Relaxed structures: RhSn4

Films of RhSn4 with (110) faces were cut to different thicknesses. Each has the bulk's composition, and bare surfaces. The in-plane lattice was held at the bulk's, and all atoms relaxed.

RhSn4 (I41/acd), relaxed in r2SCAN+D3(BJ)-ATM:
{"group": "I4_1/acd", "origin": 2, "cell": {"a": 6.262, "c": 23.43}, "sites": [["Rh", "8b", 0, 0.25, 0.125], ["Sn", "32g", 0.1812, 0.068, 0.811]]}

The (110) surface of RhSn4 (I41/acd), 4.4 Å film, relaxed in r2SCAN:
20
Lattice="12.598 0.0389 0 -3.168 8.3148 0 0 0 16.488" pbc="T T F"
Sn 7.457 0.466 6.384
Sn 3.557 3.73 6.384
Sn 10.248 1.004 7.324
Sn 0.766 3.193 7.324
Sn -0.476 5.998 7.263
Sn 8.322 6.513 7.263
Rh 5.507 2.098 7.447
Rh 3.923 6.256 7.4
Sn 6.139 4.642 7.565
Sn 1.707 7.869 7.565
Sn 1.424 0.465 8.924
Sn 9.59 3.731 8.924
Rh -2.376 6.236 9.041
Rh -0.792 2.079 9.088
Sn 7.407 1.861 9.225
Sn 3.607 2.336 9.225
Sn 2.365 5.142 9.164
Sn 5.481 7.37 9.164
Sn -0.426 4.604 10.104
Sn 8.272 7.907 10.104

The (110) surface of RhSn4 (I41/acd), 4.4 Å film, relaxed in PBEsol:
20
Lattice="12.4355 0.0004 0 -3.1524 8.274 0 0 0 16.488" pbc="T T F"
Sn 7.371 0.417 6.308
Sn 3.488 3.721 6.308
Sn 10.118 0.99 7.348
Rh 5.43 2.069 7.323
Sn 0.742 3.147 7.348
Sn -0.534 5.911 7.325
Rh 3.853 6.206 7.347
Sn 8.241 6.5 7.325
Sn 6.078 4.597 7.505
Sn 1.629 7.814 7.505
Sn 1.437 0.46 8.983
Sn 9.423 3.677 8.983
Rh -0.788 2.068 9.141
Sn 2.324 5.127 9.14
Sn 5.383 7.284 9.14
Sn 7.26 1.774 9.163
Sn 3.6 2.363 9.163
Rh -2.364 6.205 9.165
Sn -0.422 4.553 10.18
Sn 8.129 7.858 10.18

The (110) surface of RhSn4 (I41/acd), 4.4 Å film, relaxed in r2SCAN+D3(BJ)-ATM:
20
Lattice="12.5236 0.0332 0 -3.1529 8.2754 0 0 0 16.488" pbc="T T F"
Sn 7.419 0.464 6.357
Sn 3.528 3.707 6.357
Sn 10.189 1.013 7.337
Sn 0.758 3.158 7.337
Sn -0.499 5.943 7.264
Sn 8.293 6.504 7.264
Rh 5.474 2.085 7.414
Rh 3.897 6.223 7.367
Sn 6.122 4.619 7.523
Sn 1.672 7.827 7.523
Sn 1.437 0.465 8.965
Sn 9.51 3.706 8.965
Rh -0.788 2.069 9.121
Rh -2.365 6.207 9.074
Sn 7.34 1.822 9.224
Sn 3.607 2.349 9.224
Sn 2.35 5.134 9.151
Sn 5.444 7.312 9.151
Sn -0.419 4.585 10.131
Sn 8.213 7.861 10.131

The (110) surface of RhSn4 (I41/acd), 6.6 Å film, relaxed in r2SCAN:
30
Lattice="12.598 0.0389 0 -3.168 8.3148 0 0 0 18.7017" pbc="T T F"
Sn 7.646 0.512 6.699
Sn 3.368 3.684 6.699
Sn 10.748 1.019 7.046
Sn 0.266 3.178 7.046
Sn -0.851 6.098 7.039
Sn 8.697 6.413 7.039
Rh 5.507 2.098 7.291
Rh 3.923 6.256 7.347
Sn 6.174 4.737 7.485
Sn 1.672 7.774 7.485
Sn 1.4 0.52 8.918
Sn 9.614 3.676 8.918
Sn 3.875 1.953 9.326
Sn 7.139 2.243 9.326
Rh -0.792 2.079 9.351
Sn 2.608 5.278 9.375
Rh -2.376 6.236 9.351
Sn 5.238 7.233 9.375
Sn -0.193 4.701 9.783
Sn 8.039 7.811 9.783
Sn 6.177 4.729 11.217
Sn 1.669 7.782 11.217
Rh 5.507 2.098 11.355
Rh 3.923 6.256 11.411
Sn 0.729 1.962 11.656
Sn 10.285 2.234 11.656
Sn 9.175 5.157 11.663
Sn -1.329 7.354 11.663
Sn 7.632 0.548 12.003
Sn 3.382 3.648 12.003

The (110) surface of RhSn4 (I41/acd), 6.6 Å film, relaxed in PBEsol:
30
Lattice="12.4355 0.0004 0 -3.1524 8.274 0 0 0 18.7017" pbc="T T F"
Sn 7.483 0.497 6.62
Sn 3.376 3.641 6.62
Sn 10.547 0.954 7.143
Sn 0.312 3.183 7.143
Sn -0.831 6.02 7.096
Sn 8.538 6.391 7.096
Rh 3.853 6.206 7.332
Rh 5.43 2.069 7.363
Sn 6.094 4.683 7.695
Sn 1.613 7.729 7.695
Sn 1.37 0.489 8.739
Sn 9.49 3.649 8.739
Sn 2.592 5.101 9.328
Sn 5.115 7.31 9.328
Rh -0.788 2.068 9.351
Sn 3.753 2.054 9.374
Sn 7.106 2.083 9.374
Rh -2.364 6.205 9.351
Sn -0.229 4.684 9.962
Sn 7.936 7.728 9.962
Sn 6.089 4.696 11.006
Sn 1.618 7.715 11.006
Rh 3.853 6.206 11.338
Rh 5.43 2.069 11.37
Sn 0.775 1.968 11.559
Sn 10.084 2.169 11.559
Sn 9.05 5.048 11.606
Sn -1.343 7.364 11.606
Sn 7.493 0.472 12.081
Sn 3.366 3.666 12.081

The (110) surface of RhSn4 (I41/acd), 6.6 Å film, relaxed in r2SCAN+D3(BJ)-ATM:
30
Lattice="12.5236 0.0332 0 -3.1529 8.2754 0 0 0 18.7017" pbc="T T F"
Sn 7.597 0.512 6.68
Sn 3.35 3.659 6.68
Sn 10.677 1.015 7.049
Sn 0.27 3.156 7.049
Sn -0.849 6.066 7.037
Sn 8.644 6.38 7.037
Rh 5.474 2.085 7.301
Rh 3.897 6.223 7.344
Sn 6.149 4.713 7.539
Sn 1.646 7.734 7.539
Sn 1.397 0.516 8.906
Sn 9.55 3.655 8.906
Sn 3.837 1.978 9.334
Sn 7.11 2.193 9.334
Rh -0.788 2.069 9.351
Sn 2.604 5.215 9.368
Rh -2.365 6.207 9.351
Sn 5.19 7.232 9.368
Sn -0.19 4.682 9.795
Sn 7.984 7.765 9.795
Sn 6.149 4.711 11.162
Sn 1.645 7.735 11.162
Rh 5.474 2.085 11.358
Rh 3.897 6.223 11.401
Sn 0.725 1.961 11.653
Sn 10.222 2.209 11.653
Sn 9.121 5.126 11.665
Sn -1.327 7.32 11.665
Sn 7.588 0.536 12.022
Sn 3.359 3.635 12.022

The (110) surface of RhSn4 (I41/acd), 8.9 Å film, relaxed in r2SCAN:
40
Lattice="12.598 0.0389 0 -3.168 8.3148 0 0 0 20.9153" pbc="T T F"
Sn 7.655 0.502 6.646
Sn 3.359 3.694 6.646
Sn -0.84 6.047 7.142
Sn 8.686 6.464 7.142
Sn 10.744 1.058 7.153
Rh 5.507 2.098 7.229
Sn 0.27 3.138 7.153
Rh 3.923 6.256 7.337
Sn 6.169 4.731 7.496
Sn 1.677 7.78 7.496
Sn 1.354 0.535 8.924
Sn 9.66 3.662 8.924
Sn 3.849 2.035 9.247
Sn 7.165 2.161 9.247
Sn 2.643 5.177 9.327
Sn 5.203 7.334 9.327
Rh -0.792 2.079 9.549
Rh -2.376 6.236 9.454
Sn -0.163 4.699 9.933
Sn 8.009 7.812 9.933
Sn 6.136 4.718 10.982
Sn 1.71 7.793 10.982
Rh 5.507 2.098 11.366
Rh 3.923 6.256 11.461
Sn 8.942 5.197 11.588
Sn -1.096 7.314 11.588
Sn 0.866 2.142 11.668
Sn 10.148 2.054 11.668
Sn 7.653 0.554 11.992
Sn 3.361 3.642 11.992
Sn -0.13 4.711 13.419
Sn 7.976 7.8 13.419
Rh -2.376 6.236 13.578
Rh -0.792 2.079 13.686
Sn 4.445 1.039 13.762
Sn 6.569 3.157 13.762
Sn 5.459 6.067 13.773
Sn 2.387 6.444 13.773
Sn 1.356 0.483 14.269
Sn 9.658 3.714 14.269

The (110) surface of RhSn4 (I41/acd), 8.9 Å film, relaxed in PBEsol:
40
Lattice="12.4355 0.0004 0 -3.1524 8.274 0 0 0 20.9153" pbc="T T F"
Sn 7.539 0.478 6.589
Sn 3.32 3.659 6.589
Sn 10.589 0.992 7.245
Rh 5.43 2.069 7.235
Sn 0.271 3.146 7.245
Sn -0.848 5.995 7.235
Sn 8.555 6.416 7.235
Rh 3.853 6.206 7.329
Sn 6.077 4.675 7.591
Sn 1.63 7.736 7.591
Sn 1.314 0.497 8.834
Sn 9.545 3.64 8.834
Sn 3.758 2.081 9.255
Sn 7.101 2.056 9.255
Sn 2.605 5.046 9.297
Sn 5.102 7.365 9.297
Rh -2.364 6.205 9.54
Rh -0.788 2.068 9.58
Sn -0.186 4.669 10.082
Sn 7.893 7.742 10.082
Sn 6.032 4.669 10.833
Sn 1.675 7.742 10.833
Rh 5.43 2.069 11.335
Rh 3.853 6.206 11.375
Sn 8.822 5.046 11.619
Sn -1.115 7.365 11.619
Sn 0.883 2.056 11.66
Sn 9.976 2.081 11.66
Sn 7.532 0.498 12.081
Sn 3.328 3.64 12.081
Sn -0.141 4.675 13.324
Sn 7.848 7.736 13.324
Rh -2.364 6.205 13.586
Sn 4.371 0.991 13.67
Rh -0.788 2.068 13.68
Sn 6.488 3.146 13.67
Sn 5.37 5.995 13.68
Sn 2.337 6.416 13.68
Sn 1.321 0.478 14.326
Sn 9.538 3.66 14.326

The (110) surface of RhSn4 (I41/acd), 8.9 Å film, relaxed in r2SCAN+D3(BJ)-ATM:
40
Lattice="12.5236 0.0332 0 -3.1529 8.2754 0 0 0 20.9153" pbc="T T F"
Sn 7.616 0.502 6.635
Sn 3.331 3.669 6.635
Sn 10.679 1.044 7.166
Rh 5.474 2.085 7.23
Sn 0.268 3.126 7.166
Sn -0.84 6.017 7.157
Sn 8.635 6.429 7.157
Rh 3.897 6.223 7.333
Sn 6.141 4.706 7.523
Sn 1.654 7.74 7.523
Sn 1.347 0.528 8.918
Sn 9.6 3.643 8.918
Sn 3.818 2.037 9.25
Sn 7.129 2.134 9.25
Sn 2.625 5.133 9.319
Sn 5.169 7.314 9.319
Rh -2.365 6.207 9.474
Rh -0.788 2.069 9.554
Sn -0.162 4.678 9.967
Sn 7.956 7.768 9.967
Sn 6.1 4.695 10.949
Sn 1.694 7.752 10.949
Rh 5.474 2.085 11.361
Rh 3.897 6.223 11.442
Sn 8.887 5.149 11.596
Sn -1.093 7.297 11.596
Sn 0.867 2.118 11.666
Sn 10.08 2.053 11.666
Sn 7.609 0.545 11.997
Sn 3.338 3.626 11.997
Sn -0.121 4.69 13.392
Sn 7.915 7.756 13.392
Rh -2.365 6.207 13.582
Sn 4.418 1.028 13.749
Rh -0.788 2.069 13.686
Sn 6.53 3.143 13.749
Sn 5.421 6.034 13.758
Sn 2.373 6.413 13.758
Sn 1.355 0.485 14.28
Sn 9.593 3.685 14.28
